Crystal record: AgZn2GaS4 (I-42m)

The starting structure is a calculated one, made by putting other elements into a structure from the Materials Project or the Crystallography Open Database and relaxing it with the learned potential PET-OMat.

The geometry is from r2SCAN (our DFT code, 500 eV cutoff) under symmetry constraints. Values from the hybrid HSE06 (VASP), PBEsol (our DFT code) and the machine-learned potential SevenNet-0 follow a separate relaxation.

Computing times, on virtual CPUs of a shared AMD EPYC server
Method | k-points | One run
r2SCAN (our DFT code) | 6×6×6 | 59 s on 1 CPU
PBEsol (our DFT code) | 6×6×6 | 31 s on 1 CPU
r2SCAN+D4 (our DFT code) | 6×6×6 | 28 s on 1 CPU
DD-RSH-CAM (our DFT code) | 4×4×4 | 66 s on 2 CPUs
HSE06 (VASP) | 3×3×3 | not given
SevenNet-0 | n/a | under 1 s on 1 CPU
One run is the wall time to compute the 8-atom cell from scratch, at fixed geometry with those k-points, plus any analysis of its bands, orbitals and charges, which differs between methods. One run of DD-RSH-CAM (our DFT code) leaves out the run for its permittivity. Semilocal runs correct the energies, forces and stresses of HSE06 (VASP) for a coarse k-mesh, and a single run's time leaves them out.

The formation energy's elemental references include the S8 molecule. The HSE06 k-mesh is coarse, which can put its gap about 0.05 eV off.

data_AgZn2GaS4
_symmetry_space_group_name_H-M 'I-42m'
_symmetry_Int_Tables_number 121
_cell_length_a 5.553
_cell_length_b 5.553
_cell_length_c 10.638
_cell_angle_alpha 90
_cell_angle_beta 90
_cell_angle_gamma 90
loop_
_atom_site_label
_atom_site_fract_x
_atom_site_fract_y
_atom_site_fract_z
S1 0.2686 0.2686 0.1298
Zn1 0 0.5 0.25
Ga1 0 0 0.5
Ag1 0 0 0

Zn has 4 S at 2.35 Å; Ga has 4 S at 2.28 Å; Ag has 4 S at 2.52 Å.

At 0 K, r2SCAN finds no imaginary vibration at the zone centre.

Band gap (eV): r2SCAN gives 2.03, HSE06 gives 2.69, PBEsol gives 1.45
Formation energy (eV/atom): r2SCAN gives −0.816, HSE06 gives −0.777, PBEsol gives −0.674, SevenNet-0 gives −0.650
Volume per atom (Å³): r2SCAN gives 20.50, HSE06 gives 20.78, PBEsol gives 20.06, SevenNet-0 gives 21.18
Mean static permittivity: r2SCAN gives 8.8, PBEsol gives 9.6
Bulk modulus (GPa): PBEsol gives 76, SevenNet-0 gives 64
Harmonic-mean electron mass (m_e): r2SCAN gives 0.188, HSE06 gives 0.194, PBEsol gives 0.154

In r2SCAN the gap is direct; the valence edge is mainly S p; the conduction edge is mainly Zn s and S s.